Relaxed structures: FeAsCl

Hydrostatic pressure was applied to FeAsCl. The atoms and the lattice relaxed at each pressure.

FeAsCl (Pmn21), at 2.5 GPa, relaxed in PBEsol (VASP):
{"group": "Pmn2_1", "cell": {"a": 3.367, "b": 5.683, "c": 4.8}, "sites": [["As", "2a", 0, 0.411, 0.7621], ["Cl", "2a", 0, 0.1052, 0.2177], ["Fe", "2a", 0, 0.7452, 0.0202]]}

FeAsCl (Pmn21), at 5 GPa, relaxed in PBEsol (VASP):
{"group": "Pmn2_1", "cell": {"a": 3.346, "b": 5.648, "c": 4.753}, "sites": [["As", "2a", 0, 0.4091, 0.765], ["Cl", "2a", 0, 0.1067, 0.2155], ["Fe", "2a", 0, 0.7467, 0.0195]]}

FeAsCl (Pmn21), at 7.5 GPa, relaxed in PBEsol (VASP):
{"group": "Pmn2_1", "cell": {"a": 3.328, "b": 5.616, "c": 4.713}, "sites": [["As", "2a", 0, 0.4075, 0.7674], ["Cl", "2a", 0, 0.108, 0.2138], ["Fe", "2a", 0, 0.748, 0.0188]]}
